Relaxed structures: InAl5P4Sb2

One point defect at a time was put into InAl5P4Sb2: Al vacancy (site 1 of 5); In-on-P antisite (site 4 of 4); Al-on-Sb antisite (next to 1 Al and 3 In). The perfect cell has 48 atoms. Its lattice was held, and the atoms relaxed.

A neutral Al vacancy (site 1 of 5) in InAl5P4Sb2 (P3m1), 48-atom cell, relaxed in r2SCAN:
{"group": "P3m1", "cell": {"a": 8.12, "c": 20.183}, "sites": [["Al", "1a", 0, 0, 0.4916], ["Al", "1b", "1/3", "2/3", 0.1521], ["Al", "1c", "2/3", "1/3", 0.339], ["Al", "1c", "2/3", "1/3", 0.8566], ["Al", "3d", 0.1623, 0.3246, 0.8584], ["Al", "3d", 0.1667, 0.3334, 0.3386], ["Al", "3d", 0.3334, 0.1667, 0.1488], ["Al", "3d", 0.5001, 0.0003, 0.4916], ["Al", "3d", 0.5045, 0.009, 0.0067], ["In", "1b", "1/3", "2/3", 0.6505], ["In", "3d", 0.331, 0.1655, 0.6526], ["P", "1a", 0, 0, 0.3743], ["P", "1a", 0, 0, 0.8892], ["P", "1b", "1/3", "2/3", 0.0364], ["P", "1b", "1/3", "2/3", 0.5255], ["P", "3d", 0, 0.5, 0.3744], ["P", "3d", 0.0007, 0.5003, 0.8868], ["P", "3d", 0.3332, 0.1666, 0.527], ["P", "3d", 0.334, 0.167, 0.0357], ["Sb", "1c", "2/3", "1/3", 0.2082], ["Sb", "1c", "2/3", "1/3", 0.7215], ["Sb", "3d", 0.1662, 0.3324, 0.2074], ["Sb", "3d", 0.1683, 0.3365, 0.7224]]}

A neutral Al vacancy (site 1 of 5) in InAl5P4Sb2 (P3m1), 48-atom cell, relaxed in PBEsol:
{"group": "P3m1", "cell": {"a": 8.083, "c": 20.139}, "sites": [["Al", "1a", 0, 0, 0.3383], ["Al", "1a", 0, 0, 0.8578], ["Al", "1b", "1/3", "2/3", 0.4916], ["Al", "1c", "2/3", "1/3", 0.1509], ["Al", "3d", 0.0001, 0.5, 0.3383], ["Al", "3d", 0.0101, 0.5051, 0.8607], ["Al", "3d", 0.1666, 0.3332, 0.1459], ["Al", "3d", 0.3207, 0.1603, 0.008], ["Al", "3d", 0.333, 0.1665, 0.4916], ["In", "1c", "2/3", "1/3", 0.651], ["In", "3d", 0.1681, 0.3363, 0.6525], ["P", "1b", "1/3", "2/3", 0.3741], ["P", "1b", "1/3", "2/3", 0.8957], ["P", "1c", "2/3", "1/3", 0.0352], ["P", "1c", "2/3", "1/3", 0.5259], ["P", "3d", 0.1668, 0.3335, 0.527], ["P", "3d", 0.1727, 0.3454, 0.0324], ["P", "3d", 0.3332, 0.1666, 0.3741], ["P", "3d", 0.3341, 0.1671, 0.8875], ["Sb", "1a", 0, 0, 0.207], ["Sb", "1a", 0, 0, 0.7222], ["Sb", "3d", 0.0023, 0.5012, 0.207], ["Sb", "3d", 0.5013, 0.0026, 0.7241]]}

A neutral In-on-P antisite (site 4 of 4) in InAl5P4Sb2 (P3m1), 48-atom cell, relaxed in r2SCAN:
{"group": "P3m1", "cell": {"a": 8.12, "c": 20.183}, "sites": [["Al", "1a", 0, 0, 0.0074], ["Al", "1a", 0, 0, 0.4927], ["Al", "1b", "1/3", "2/3", 0.1564], ["Al", "1c", "2/3", "1/3", 0.3397], ["Al", "1c", "2/3", "1/3", 0.8519], ["Al", "3d", 0.1666, 0.3332, 0.3398], ["Al", "3d", 0.1781, 0.3562, 0.8513], ["Al", "3d", 0.3355, 0.1678, 0.157], ["Al", "3d", 0.5003, 0.0006, 0.0049], ["Al", "3d", 0.5015, 0.003, 0.4913], ["In", "1a", 0, 0, 0.8771], ["In", "1b", "1/3", "2/3", 0.642], ["In", "3d", 0.33, 0.165, 0.6541], ["P", "1a", 0, 0, 0.3753], ["P", "1b", "1/3", "2/3", 0.0391], ["P", "1b", "1/3", "2/3", 0.5192], ["P", "3d", 0.3333, 0.1666, 0.528], ["P", "3d", 0.3359, 0.1679, 0.0406], ["P", "3d", 0.5006, 0.0012, 0.8867], ["P", "3d", 0.5007, 0.0015, 0.3744], ["Sb", "1c", "2/3", "1/3", 0.2104], ["Sb", "1c", "2/3", "1/3", 0.7202], ["Sb", "3d", 0.1666, 0.3331, 0.209], ["Sb", "3d", 0.174, 0.348, 0.7192]]}

A neutral In-on-P antisite (site 4 of 4) in InAl5P4Sb2 (P3m1), 48-atom cell, relaxed in PBEsol:
{"group": "P3m1", "cell": {"a": 8.083, "c": 20.139}, "sites": [["Al", "1a", 0, 0, 0.3391], ["Al", "1a", 0, 0, 0.8521], ["Al", "1b", "1/3", "2/3", 0.0036], ["Al", "1b", "1/3", "2/3", 0.4934], ["Al", "1c", "2/3", "1/3", 0.1563], ["Al", "3d", 0.0001, 0.5001, 0.3406], ["Al", "3d", 0.1661, 0.3321, 0.1563], ["Al", "3d", 0.3284, 0.1642, 0.4916], ["Al", "3d", 0.3322, 0.1661, 0.0054], ["Al", "3d", 0.512, 0.0241, 0.8522], ["In", "1b", "1/3", "2/3", 0.8728], ["In", "1c", "2/3", "1/3", 0.6382], ["In", "3d", 0.1697, 0.3395, 0.655], ["P", "1b", "1/3", "2/3", 0.3759], ["P", "1c", "2/3", "1/3", 0.039], ["P", "1c", "2/3", "1/3", 0.516], ["P", "3d", 0.1663, 0.3326, 0.0398], ["P", "3d", 0.1669, 0.3337, 0.529], ["P", "3d", 0.3309, 0.1655, 0.3745], ["P", "3d", 0.3314, 0.1657, 0.8872], ["Sb", "1a", 0, 0, 0.2098], ["Sb", "1a", 0, 0, 0.7205], ["Sb", "3d", 0.0004, 0.5002, 0.2097], ["Sb", "3d", 0.5108, 0.0216, 0.7198]]}

A neutral Al-on-Sb antisite (next to 1 Al and 3 In) in InAl5P4Sb2 (P3m1), 48-atom cell, relaxed in r2SCAN:
{"group": "P3m1", "cell": {"a": 8.12, "c": 20.183}, "sites": [["Al", "1a", 0, 0, 0.3398], ["Al", "1a", 0, 0, 0.7284], ["Al", "1a", 0, 0, 0.8527], ["Al", "1b", "1/3", "2/3", 0.0033], ["Al", "1b", "1/3", "2/3", 0.4927], ["Al", "1c", "2/3", "1/3", 0.157], ["Al", "3d", 0.0006, 0.5003, 0.3396], ["Al", "3d", 0.1667, 0.3333, 0.1556], ["Al", "3d", 0.3345, 0.1673, 0.4919], ["Al", "3d", 0.3351, 0.1676, 0.0041], ["Al", "3d", 0.5005, 0.001, 0.8507], ["In", "1c", "2/3", "1/3", 0.6565], ["In", "3d", 0.1502, 0.3004, 0.6509], ["P", "1b", "1/3", "2/3", 0.375], ["P", "1b", "1/3", "2/3", 0.8854], ["P", "1c", "2/3", "1/3", 0.0401], ["P", "1c", "2/3", "1/3", 0.529], ["P", "3d", 0.1666, 0.3332, 0.5257], ["P", "3d", 0.1667, 0.3333, 0.0383], ["P", "3d", 0.3341, 0.167, 0.3743], ["P", "3d", 0.3353, 0.1677, 0.8866], ["Sb", "1a", 0, 0, 0.2084], ["Sb", "3d", 0.0008, 0.5004, 0.2085], ["Sb", "3d", 0.0121, 0.5061, 0.7177]]}

A neutral Al-on-Sb antisite (next to 1 Al and 3 In) in InAl5P4Sb2 (P3m1), 48-atom cell, relaxed in PBEsol:
{"group": "P3m1", "cell": {"a": 8.083, "c": 20.139}, "sites": [["Al", "1a", 0, 0, 0.3403], ["Al", "1a", 0, 0, 0.7301], ["Al", "1a", 0, 0, 0.8545], ["Al", "1b", "1/3", "2/3", 0.0033], ["Al", "1b", "1/3", "2/3", 0.493], ["Al", "1c", "2/3", "1/3", 0.1571], ["Al", "3d", 0.0008, 0.5004, 0.3397], ["Al", "3d", 0.1664, 0.3329, 0.1553], ["Al", "3d", 0.3356, 0.1678, 0.0041], ["Al", "3d", 0.3357, 0.1679, 0.4921], ["Al", "3d", 0.5001, 0.0003, 0.8502], ["In", "1c", "2/3", "1/3", 0.6581], ["In", "3d", 0.1475, 0.295, 0.6498], ["P", "1b", "1/3", "2/3", 0.3752], ["P", "1b", "1/3", "2/3", 0.8853], ["P", "1c", "2/3", "1/3", 0.0401], ["P", "1c", "2/3", "1/3", 0.5303], ["P", "3d", 0.1664, 0.3328, 0.5252], ["P", "3d", 0.1666, 0.3331, 0.0379], ["P", "3d", 0.3345, 0.1672, 0.3744], ["P", "3d", 0.336, 0.168, 0.8864], ["Sb", "1a", 0, 0, 0.209], ["Sb", "3d", 0.0013, 0.5007, 0.2088], ["Sb", "3d", 0.0171, 0.5085, 0.7172]]}
